SrCa5Mg4 (P4/mmm)

The starting structure is a calculated one from the Alexandria database (agm003649179).

r2SCAN: meta-GGA DFT (our DFT code), gave the structure
HSE06: hybrid DFT (our DFT code), at the r2SCAN geometry
PBEsol: plane-wave DFT (our DFT code), relaxed for itself
SevenNet-l3i5: machine-learned potential, relaxed for itself

Computing times, on virtual CPUs of a shared AMD EPYC server
Method | k-points | One run
r2SCAN (our DFT code) | 9×9×2 | 87 s on 1 CPU
r2SCAN (VASP) | 9×9×2 | not given
PBEsol (our DFT code) | 9×9×2 | 49 s on 1 CPU
r2SCAN+SOC (our DFT code) | 9×9×2 | 86 s on 2 CPUs
HSE06 (our DFT code) | 9×9×2 | 73 s on 8 CPUs
SevenNet-l3i5 | n/a | under 1 s on 1 CPU
One run is the wall time to compute the 10-atom cell from scratch, at fixed geometry with those k-points, plus any analysis of its bands, orbitals and charges, which differs between methods.

HSE06 tends to make a metal's bands too wide and its moments too large, so a GGA is often nearer to measurement. The density of states is a broadened average over interpolated bands, and can be 20% or more from the value at the Fermi level itself.

The crystal is tetragonal (P4/mmm). Its primitive cell in POSCAR format:
SrCa5Mg4
1.0
3.9866 0 0
0 3.9866 0
0 0 21.9988
Mg Ca Sr
4 5 1
Direct
0 0 0.2291
0 0 0.7709
0 0 0.4104
0 0 0.5896
0.5 0.5 0.5
0.5 0.5 0.1388
0.5 0.5 0.8612
0.5 0.5 0.319
0.5 0.5 0.681
0 0 0

Property | r2SCAN | HSE06 | PBEsol | SevenNet-l3i5
Formation energy (eV/atom) | −0.056 | n/a | −0.062 | −0.052
Volume per atom (Å³) | 34.96 | n/a | 33.46 | 34.63
Bulk modulus (GPa) | n/a | n/a | 23 | 21
Density of states at E_F (states/eV per atom) | 0.93 | 0.79 | 1.03 | n/a
Highest phonon at Γ (cm⁻¹) | n/a | n/a | 202 | 173

It has no band gap in r2SCAN. It has none in HSE06 either.

At 0 K, PBEsol finds no imaginary vibration at the zone centre.